Ge2SbTe2I3 (Cmcm)

Ge2SbTe2I3 was modelled from Ge2SbS2I3 (Cmcm; itself made from Sn2SbS2I3 by substitution) by replacing S by Te.

How was it computed?
The geometry is from rev-vdW-DF2 (Quantum ESPRESSO, 40 Ry cutoff) under symmetry constraints.

Computing times, on virtual CPUs of a shared server
Method | k-points | One run
rev-vdW-DF2 (Quantum ESPRESSO) | 8×8×2 | 4.3 min on 16 CPUs
r2SCAN+rVV10 (VASP) | 8×8×2 | not given
One run is the wall time to compute the 16-atom cell from scratch, at fixed geometry with those k-points, plus any analysis of its bands, orbitals and charges, which differs between methods.

A machine-learned potential finds that this structure, once disturbed, distorts and gains at least 25 meV per atom. The density of states is a broadened average over interpolated bands, and can be 20% or more from the value at the Fermi level itself. The formation energy's elemental references include the I2 molecule.

What does the calculation predict?
Property | rev-vdW-DF2
Formation energy (eV/atom) | −0.284
Volume per atom (Å³) | 32.53
Density of states within 0.4 eV of E_F (states/eV per atom) | 0.15

It has no band gap in rev-vdW-DF2.

Where are the atoms?
data_Ge2SbTe2I3
_symmetry_space_group_name_H-M 'Cmcm'
_symmetry_Int_Tables_number 63
_cell_length_a 4.299
_cell_length_b 13.261
_cell_length_c 18.257
_cell_angle_alpha 90
_cell_angle_beta 90
_cell_angle_gamma 90
loop_
_atom_site_label
_atom_site_fract_x
_atom_site_fract_y
_atom_site_fract_z
Te1 0 0.3127 0.08
Ge1 0 0.1275 0.0123
Sb1 0 0.2143 0.25
I1 0 0.5861 0.1472
I2 0 0.125 0.75